CuInClBr (Amm2)

This crystal was modelled from AgInClBr (Amm2; itself made from AgCl by substitution) by replacing Ag by Cu.

How was it computed?
Structure relaxed by rev-vdW-DF2 in the program Quantum ESPRESSO. Also run on that structure: TPSS (VASP). Relaxed separately: optB88-vdW (VASP).

Computing times, on virtual CPUs of a shared server
Method | k-points | One run
rev-vdW-DF2 (Quantum ESPRESSO) | 9×9×9 | 4.9 min on 8 CPUs
optB88-vdW (VASP) | 9×9×9 | not given
TPSS (VASP) | 9×9×9 | not given
One run is the wall time to compute the 4-atom cell from scratch, at fixed geometry with those k-points, plus any analysis of its bands, orbitals and charges, which differs between methods.

A machine-learned potential finds that this structure, once disturbed, distorts and gains at least 83 meV per atom. The formation energy's elemental references include the Br2 molecule.

Where are the atoms?
The crystal is orthorhombic (Amm2). Its primitive cell in JSON:
{"lattice_angstrom": [[3.6399, 0.0, 0.0], [0.0, 7.3755, -1.8629], [0.0, 7.3755, 1.8629]], "species": ["Cl", "Br", "Cu", "In"], "fractional": [[0.0, 0.1895, 0.1895], [0.5, 0.8845, 0.8845], [0.0, 0.3446, 0.3446], [0.5, 0.5815, 0.5815]]}

What does the calculation predict?
Property | Method and value
Band gap (eV) | rev-vdW-DF2 gives 0.30, TPSS gives 0.31, optB88-vdW gives 0.45
Formation energy (eV/atom) | rev-vdW-DF2 gives −0.574, optB88-vdW gives −0.664
Volume per atom (Å³) | rev-vdW-DF2 gives 25.01, optB88-vdW gives 25.55
Harmonic-mean electron mass (m_e) | TPSS gives 0.360

In rev-vdW-DF2 the gap is nearly direct; the valence edge is mainly Cu d and Br p; the conduction edge is mainly In p. Local-orbital vdW-DF-cx in the program SIESTA has no result, as it relaxes the parent to another structure. Local-orbital rev-vdW-DF2 in the program CP2K has no result, as it relaxes the parent to another structure.